Relaxed structures: In4GaBAs6

One point defect at a time was put into In4GaBAs6: Ga-on-In antisite (site 1 of 4); In vacancy (site 2 of 4); In vacancy (site 3 of 4). The perfect cell has 36 atoms. Its lattice was held, and the atoms relaxed.

In4GaBAs6 (P1), relaxed in r2SCAN:
36
Lattice="1.8839 4.0946 -7.9546 -9.1155 -2.0473 -0.0483 -1.8839 8.1892 7.9546" pbc="T T T"
As 0.297 4.095 -6.455
In -4.854 4.094 -5.448
As -3.27 2.047 -4.993
As -3.27 6.142 -4.993
Ga -8.142 2.047 -4.034
As -6.839 4.095 -3.749
In -2.323 2.047 -2.544
In -2.323 6.142 -2.544
As -0.745 4.094 -2.046
As -0.745 8.189 -2.046
In -5.978 0.001 -1.312
In -5.978 4.095 -1.312
In -5.978 8.19 -1.312
As -4.424 2.048 -1.013
As -4.424 6.143 -1.013
B -0.075 -0.001 -0.001
B -0.075 4.094 -0.001
B -0.075 8.189 -0.001
As -8.089 0 0.223
As -8.089 4.095 0.223
As -8.089 8.189 0.223
In -3.188 2.047 1.252
In -3.188 6.142 1.252
In -3.188 10.236 1.252
As -1.586 4.095 1.499
As -1.586 8.189 1.499
In -6.738 4.094 2.506
In -6.738 8.189 2.506
As -5.154 6.142 2.962
Ga -10.026 2.047 3.921
Ga -10.026 6.142 3.921
As -8.723 4.095 4.205
As -8.723 8.189 4.205
In -4.207 6.142 5.411
As -2.629 8.189 5.909
As -6.307 6.143 6.941

In4GaBAs6 (P1), relaxed in PBEsol:
36
Lattice="1.8798 4.0766 -7.929 -9.0712 -2.0383 -0.0424 -1.8798 8.1532 7.929" pbc="T T T"
As 0.312 4.077 -6.439
In -4.823 4.076 -5.438
As -3.244 2.038 -4.974
As -3.244 6.114 -4.974
Ga -8.104 2.038 -4.014
As -6.797 4.077 -3.736
In -2.31 2.038 -2.528
In -2.31 6.114 -2.528
As -0.733 4.076 -2.028
As -0.733 8.153 -2.028
In -5.962 0.001 -1.298
In -5.962 4.078 -1.298
In -5.962 8.155 -1.298
As -4.408 2.04 -1.007
As -4.408 6.116 -1.007
B -0.068 -0.001 0.001
B -0.068 4.076 0.001
B -0.068 8.152 0.001
As -8.072 0 0.226
As -8.072 4.076 0.226
As -8.072 8.153 0.226
In -3.168 2.039 1.247
In -3.168 6.116 1.247
In -3.168 10.192 1.247
As -1.568 4.077 1.49
As -1.568 8.154 1.49
In -6.703 4.076 2.491
In -6.703 8.152 2.491
As -5.124 6.114 2.955
Ga -9.984 2.038 3.915
Ga -9.984 6.115 3.915
As -8.676 4.077 4.193
As -8.676 8.153 4.193
In -4.19 6.114 5.401
As -2.612 8.153 5.901
As -6.288 6.116 6.922

A neutral Ga-on-In antisite (site 1 of 4) in In4GaBAs6 (P1), 36-atom cell, relaxed in r2SCAN:
36
Lattice="1.8839 4.0946 -7.9546 -9.1155 -2.0473 -0.0483 -1.8839 8.1892 7.9546" pbc="T T T"
As 0.293 4.12 -6.45
In -4.852 4.096 -5.409
As -3.265 2.039 -4.994
As -3.258 6.146 -4.985
Ga -8.131 2.068 -4.011
Ga -8.123 6.124 -4.013
As -6.788 4.094 -3.632
In -2.371 2.065 -2.524
In -2.359 6.12 -2.516
As -0.748 4.088 -2.039
As -0.759 8.176 -2.049
In -5.973 0.02 -1.31
Ga -5.993 4.095 -1.324
In -5.965 8.169 -1.325
As -4.522 2.162 -1.023
As -4.517 6.026 -1.025
B -0.079 0.013 0.002
B -0.039 4.075 -0.012
B -0.047 8.194 -0.025
As -8.077 -0.004 0.244
As -7.986 4.093 0.151
As -8.084 8.195 0.209
In -3.202 2.077 1.222
In -3.198 6.114 1.222
In -3.166 10.234 1.258
As -1.551 4.094 1.502
As -1.578 8.164 1.468
In -6.722 4.097 2.483
In -6.742 8.186 2.502
As -5.145 6.146 2.961
Ga -10.042 6.14 3.912
As -8.721 4.099 4.188
As -8.733 8.187 4.203
In -4.206 6.144 5.414
As -2.653 8.207 5.918
As -6.306 6.145 6.949

A neutral Ga-on-In antisite (site 1 of 4) in In4GaBAs6 (P1), 36-atom cell, relaxed in PBEsol:
36
Lattice="1.8798 4.0766 -7.929 -9.0712 -2.0383 -0.0424 -1.8798 8.1532 7.929" pbc="T T T"
As 0.308 4.103 -6.434
In -4.819 4.077 -5.399
As -3.236 2.029 -4.974
As -3.23 6.119 -4.967
Ga -8.094 2.06 -3.995
Ga -8.087 6.095 -3.995
As -6.745 4.075 -3.622
In -2.36 2.057 -2.506
In -2.349 6.093 -2.499
As -0.735 4.071 -2.023
As -0.747 8.139 -2.032
In -5.956 0.019 -1.297
Ga -5.98 4.077 -1.31
In -5.946 8.134 -1.311
As -4.507 2.153 -1.016
As -4.502 5.999 -1.016
B -0.071 0.012 0.004
B -0.032 4.067 -0.01
B -0.041 8.151 -0.023
As -8.057 -0.003 0.247
As -7.973 4.075 0.154
As -8.066 8.158 0.211
In -3.181 2.069 1.214
In -3.18 6.087 1.217
In -3.144 10.19 1.254
As -1.532 4.078 1.492
As -1.56 8.127 1.458
In -6.69 4.078 2.47
In -6.709 8.15 2.487
As -5.115 6.119 2.956
Ga -10.002 6.112 3.904
As -8.676 4.08 4.178
As -8.688 8.151 4.191
In -4.189 6.117 5.405
As -2.635 8.173 5.91
As -6.286 6.118 6.932

A neutral In vacancy (site 2 of 4) in In4GaBAs6 (P1), 36-atom cell, relaxed in r2SCAN:
35
Lattice="1.8839 4.0946 -7.9546 -9.1155 -2.0473 -0.0483 -1.8839 8.1892 7.9546" pbc="T T T"
As 0.305 4.106 -6.445
In -4.835 4.047 -5.419
As -3.317 2.061 -4.626
Ga -8.184 2.029 -3.964
As -6.884 4.111 -3.752
In -2.285 6.017 -2.617
As -0.802 3.867 -2.022
As -0.803 8.208 -2.031
As -4.134 2.049 -1.501
In -5.912 0.142 -1.324
In -5.9 3.972 -1.34
In -5.959 8.179 -1.316
As -4.41 6.109 -1.066
As -4.478 10.274 -0.869
B -0.068 4.069 -0.023
B -0.087 8.204 0.001
As -8.055 0.031 0.23
As -8.067 4.09 0.191
As -8.089 8.182 0.216
In -3.166 2.035 0.977
In -3.207 6.14 1.242
As -1.597 4.085 1.473
As -1.597 8.183 1.536
In -3.242 10.245 1.456
In -6.731 4.096 2.5
In -6.718 8.265 2.534
As -5.111 2.037 2.82
As -5.171 6.167 3.001
Ga -0.96 4.097 3.981
Ga -0.971 8.185 4.048
As -8.739 4.088 4.202
As -8.74 8.16 4.196
In -4.246 6.272 5.505
As -2.695 8.399 5.958
B -1.967 8.151 7.932

A neutral In vacancy (site 2 of 4) in In4GaBAs6 (P1), 36-atom cell, relaxed in PBEsol:
35
Lattice="1.8798 4.0766 -7.929 -9.0712 -2.0383 -0.0424 -1.8798 8.1532 7.929" pbc="T T T"
As 0.319 4.1 -6.426
In -4.8 4.004 -5.398
As -3.26 2.054 -4.558
Ga 0.909 4.054 -3.889
Ga 0.915 8.153 -3.948
As -6.844 4.083 -3.728
In -2.268 5.978 -2.596
As -0.831 3.795 -2
As -0.804 8.176 -2.013
As -4.017 2.029 -1.552
In -5.869 0.178 -1.314
In -5.852 3.896 -1.321
In -5.939 8.142 -1.305
As -4.404 6.065 -1.064
As -4.464 10.237 -0.865
B -0.075 -0.006 -0.024
B -0.069 4.036 -0.013
B -0.088 8.18 0
As -8.026 0.022 0.23
As -8.048 4.042 0.174
As -8.073 8.167 0.213
In -3.171 2.025 0.976
In -3.189 6.114 1.234
In -3.226 10.208 1.45
As -1.587 4.06 1.474
As -1.578 8.152 1.527
In -6.708 4.076 2.478
In -6.671 8.255 2.513
As -5.094 2.024 2.82
As -5.151 6.144 2.986
Ga -0.989 8.161 4.047
As -8.703 4.079 4.188
As -8.686 8.13 4.179
In -4.23 6.258 5.49
As -2.718 8.417 5.945

A neutral In vacancy (site 3 of 4) in In4GaBAs6 (P1), 36-atom cell, relaxed in r2SCAN:
35
Lattice="1.8839 4.0946 -7.9546 -9.1155 -2.0473 -0.0483 -1.8839 8.1892 7.9546" pbc="T T T"
B 1.776 4.106 -7.891
As 0.239 4.061 -6.456
As -3.387 2.358 -4.983
As -3.364 5.828 -5.003
As -6.652 4.085 -4.18
Ga -8.082 6.078 -4.078
Ga -8.121 2.11 -4.043
In -2.322 2.032 -2.617
In -2.313 6.161 -2.626
As -0.737 4.088 -2.025
As -0.696 8.188 -2.049
In -5.954 4.07 -1.568
In -5.983 8.189 -1.323
In -6.003 0.008 -1.096
As -4.428 6.128 -1.069
As -4.406 2.055 -1.011
As -4.416 10.229 -0.979
B -0.105 4.097 0.023
B -0.051 8.184 0.007
As -8.037 4.079 0.148
As -8.077 8.204 0.276
As -8.182 -0.007 0.454
In -3.236 6.167 1.238
In -3.241 2.061 1.334
In -3.268 10.197 1.357
As -1.628 4.137 1.491
As -1.573 8.183 1.509
In -6.652 3.957 2.472
In -6.724 8.335 2.611
As -5.179 6.161 2.976
Ga -9.981 6.141 3.937
As -8.691 4.071 4.16
As -8.731 8.217 4.33
In -4.193 6.144 5.425
As -2.596 8.203 5.937

A neutral In vacancy (site 3 of 4) in In4GaBAs6 (P1), 36-atom cell, relaxed in PBEsol:
35
Lattice="1.8798 4.0766 -7.929 -9.0712 -2.0383 -0.0424 -1.8798 8.1532 7.929" pbc="T T T"
B 1.781 4.091 -7.868
As 0.253 4.044 -6.435
As -3.413 2.427 -4.969
As -3.387 5.724 -4.993
As -6.529 4.062 -4.217
Ga -8.058 2.123 -4.015
Ga -8.012 6.023 -4.046
In -2.315 2.034 -2.62
In -2.306 6.125 -2.631
As -0.719 4.071 -2.009
As -0.679 8.142 -2.038
In -5.959 4.046 -1.563
In -5.96 8.155 -1.31
In -5.989 0.01 -1.08
As -4.416 6.092 -1.07
As -4.389 2.052 -1.002
As -4.392 10.188 -0.97
B -0.098 4.075 0.03
B -0.052 8.149 0.011
As -8.024 4.059 0.159
As -8.06 8.171 0.277
As -8.148 -0.007 0.483
In -3.219 6.136 1.233
In -3.236 2.047 1.349
In -3.269 10.161 1.376
As -1.613 4.112 1.493
As -1.567 8.154 1.502
In -6.601 3.922 2.462
In -6.683 8.318 2.6
As -5.159 6.137 2.965
Ga -9.937 6.116 3.931
As -8.641 4.051 4.142
As -8.68 8.186 4.319
In -4.169 6.114 5.408
As -2.584 8.174 5.925
